Relaxed structures: Zr4IrPt

Films of Zr4IrPt with (101) faces were cut to different thicknesses. Each has the bulk's composition, and bare surfaces. The in-plane lattice was held at the bulk's, and all atoms relaxed.

Zr4IrPt (P4/mcc), relaxed in PBEsol:
{"group": "P4/mcc", "cell": {"a": 6.535, "c": 5.52}, "sites": [["Ir", "2a", 0, 0, 0.25], ["Pt", "2c", 0.5, 0.5, 0.25], ["Zr", "8m", 0.1589, 0.3331, 0]]}

The (101) surface of Zr4IrPt (P4/mcc), 4.2 Å film, relaxed in r2SCAN:
12
Lattice="6.5811 0 0 0 8.6473 0 0 0 15.8767" pbc="T T F"
Zr 4.582 1.142 6.576
Zr 1.139 5.429 6.604
Pt 3.233 3.686 7.026
Ir 6.504 8.006 7.014
Zr 1.114 1.747 7.224
Zr 4.456 6.155 7.185
Zr 5.467 3.3 8.653
Zr 2.125 7.539 8.691
Pt 3.348 1.361 8.851
Ir 0.077 5.689 8.863
Zr 1.999 3.905 9.301
Zr 5.442 8.265 9.272

The (101) surface of Zr4IrPt (P4/mcc), 4.2 Å film, relaxed in PBEsol:
12
Lattice="6.5354 0 0 0 8.555 0 0 0 15.8767" pbc="T T F"
Zr 4.509 1.08 6.584
Zr 1.053 5.247 6.64
Pt 3.238 3.621 7.021
Ir 6.481 7.88 6.988
Zr 4.403 6.1 7.224
Zr 1.062 1.723 7.263
Zr 5.473 3.27 8.614
Zr 2.133 7.448 8.652
Pt 3.297 1.372 8.856
Ir 0.054 5.668 8.889
Zr 5.482 8.301 9.237
Zr 2.027 3.913 9.293

The (101) surface of Zr4IrPt (P4/mcc), 6.3 Å film, relaxed in r2SCAN:
18
Lattice="6.5811 0 0 0 8.6473 0 0 0 17.9853" pbc="T T F"
Zr 4.473 1.048 6.604
Zr 1.119 5.496 6.614
Pt 3.185 3.628 6.866
Ir 6.444 7.959 6.937
Zr 1.1 1.715 7.235
Zr 4.451 6.153 7.238
Zr 5.51 3.388 8.613
Zr 2.178 7.693 8.691
Pt 3.316 1.623 8.993
Ir 6.574 5.947 8.993
Zr 2.178 4.201 9.295
Zr 5.51 8.506 9.372
Zr 1.1 1.532 10.75
Zr 4.451 5.741 10.747
Ir 6.444 3.935 11.048
Pt 3.185 8.266 11.12
Zr 4.473 2.199 11.381
Zr 1.119 6.398 11.372

The (101) surface of Zr4IrPt (P4/mcc), 6.3 Å film, relaxed in PBEsol:
18
Lattice="6.5354 0 0 0 8.555 0 0 0 17.9853" pbc="T T F"
Zr 4.41 0.945 6.635
Zr 1.107 5.361 6.651
Pt 3.187 3.513 6.89
Ir 6.415 7.801 6.932
Zr 1.062 1.65 7.284
Zr 4.388 6.036 7.278
Zr 5.511 3.304 8.623
Zr 2.205 7.572 8.682
Pt 3.273 1.606 8.993
Ir 6.501 5.883 8.993
Zr 2.205 4.195 9.303
Zr 5.511 8.463 9.362
Zr 1.062 1.562 10.701
Zr 4.388 5.731 10.707
Ir 6.415 3.966 11.053
Pt 3.187 8.254 11.095
Zr 4.41 2.267 11.35
Zr 1.107 6.406 11.334

The (101) surface of Zr4IrPt (P4/mcc), 8.4 Å film, relaxed in r2SCAN:
24
Lattice="6.5811 0 0 0 8.6473 0 0 0 20.0938" pbc="T T F"
Zr 4.601 1.118 6.547
Zr 1.216 5.511 6.561
Pt 3.264 3.692 6.909
Ir 6.54 8.02 6.931
Zr 1.17 1.786 7.213
Zr 4.529 6.19 7.205
Zr 5.55 3.407 8.63
Zr 2.214 7.689 8.656
Pt 3.351 1.555 8.871
Ir 0.059 5.869 8.862
Zr 2.161 4.19 9.344
Zr 5.521 8.503 9.337
Zr 4.42 5.904 10.75
Zr 1.06 1.591 10.756
Ir 6.522 4.225 11.232
Pt 3.23 8.539 11.223
Zr 4.367 2.405 11.438
Zr 1.031 6.687 11.463
Zr 2.052 3.904 12.889
Zr 5.411 8.308 12.881
Ir 0.041 2.074 13.163
Pt 3.317 6.402 13.185
Zr 1.98 0.328 13.547
Zr 5.365 4.582 13.533

The (101) surface of Zr4IrPt (P4/mcc), 8.4 Å film, relaxed in PBEsol:
24
Lattice="6.5354 0 0 0 8.555 0 0 0 20.0938" pbc="T T F"
Zr 4.481 0.955 6.592
Zr 1.148 5.307 6.616
Pt 3.237 3.536 6.944
Ir 6.48 7.824 6.93
Zr 1.073 1.69 7.287
Zr 4.424 6.059 7.263
Zr 5.51 3.299 8.641
Zr 2.209 7.541 8.656
Pt 3.277 1.53 8.923
Ir 0.011 5.788 8.893
Zr 5.502 8.431 9.337
Zr 2.165 4.149 9.363
Zr 4.37 5.837 10.73
Zr 1.033 1.555 10.757
Ir 6.524 4.198 11.2
Pt 3.258 8.456 11.17
Zr 4.327 2.445 11.437
Zr 1.026 6.687 11.453
Zr 2.112 3.927 12.831
Zr 5.462 8.295 12.807
Pt 3.298 6.45 13.15
Ir 0.055 2.162 13.164
Zr 2.055 0.476 13.502
Zr 5.387 4.679 13.477
